Relaxed structures: TaC

One point defect at a time was put into strained TaC: O interstitial; N interstitial. The perfect cell has 32 atoms. Its lattice was held, and the atoms relaxed.

A neutral O interstitial in TaC (I4/mmm), under -2% of biaxial strain in the (001) plane, 32-atom cell, relaxed in PBE (VASP):
33
Lattice="0 6.2068 -4.5157 -6.2068 0 -4.5157 -6.2068 0 4.5157" pbc="T T T"
C -6.217 3.134 -6.761
Ta -4.742 4.573 -6.669
C -7.789 1.574 -4.499
Ta -6.268 3.116 -4.504
Ta -3.148 3.062 -4.507
Ta -9.354 3.167 -4.507
C -7.798 4.685 -4.492
C -4.681 4.656 -4.512
C -1.582 4.654 -4.499
C -6.259 0.011 -2.253
Ta -7.79 1.578 -2.302
C -9.329 3.138 -2.251
C -3.123 3.091 -2.251
Ta -4.693 4.645 -2.313
Ta -1.584 4.651 -2.302
Ta -1.49 1.608 -2.173
Ta -4.742 1.656 -2.153
C -6.217 3.095 -2.245
Ta -7.697 4.62 -2.173
C -2.891 0.011 -2.004
Ta -9.297 0.011 -0.299
C -10.913 1.579 -0.066
C -4.706 4.65 -0.066
Ta -6.261 0.011 0.003
C -7.798 1.543 0.024
C -4.681 1.573 0.004
Ta -6.268 3.113 0.012
Ta -3.112 0.011 0.09
O -10.069 0.011 1.559
C -6.214 0.011 2.247
C -3.133 0.011 2.187
Ta -4.693 1.583 2.203
Ta -6.208 0.011 4.488

A neutral N interstitial in TaC (I4/mmm), under -2% of biaxial strain in the (001) plane, 32-atom cell, relaxed in PBE (VASP):
33
Lattice="0 6.2068 -4.5157 -6.2068 0 -4.5157 -6.2068 0 4.5157" pbc="T T T"
N -5.415 6.193 -7.497
Ta -7.818 4.61 -6.673
C -6.358 6.193 -6.555
C -7.73 1.526 -4.5
Ta -6.164 3.046 -4.51
Ta -9.248 3.089 -4.5
C -7.737 4.633 -4.502
C -4.633 4.631 -4.504
Ta -9.309 6.193 -4.537
Ta -3.067 6.193 -4.524
Ta -6.219 6.193 -4.436
C -12.396 3.111 -2.252
C -9.298 3.098 -2.253
C -6.189 3.069 -2.252
C -3.091 3.082 -2.253
Ta -7.734 4.617 -2.315
Ta -4.618 4.63 -2.31
C -6.175 6.193 -2.322
C -3.097 6.193 -2.262
Ta -7.818 1.57 -2.157
Ta -4.588 1.612 -2.159
Ta -10.795 4.568 -2.159
C -9.234 6.193 -2.241
Ta -6.254 6.193 -0.264
C -10.812 1.571 -0.083
C -4.605 4.609 -0.083
C -7.737 1.547 0.014
C -4.633 1.549 0.012
Ta -9.248 3.091 0.016
Ta -6.164 3.134 0.006
C -7.73 4.654 0.015
Ta -7.734 1.563 2.201
Ta -4.618 1.55 2.206
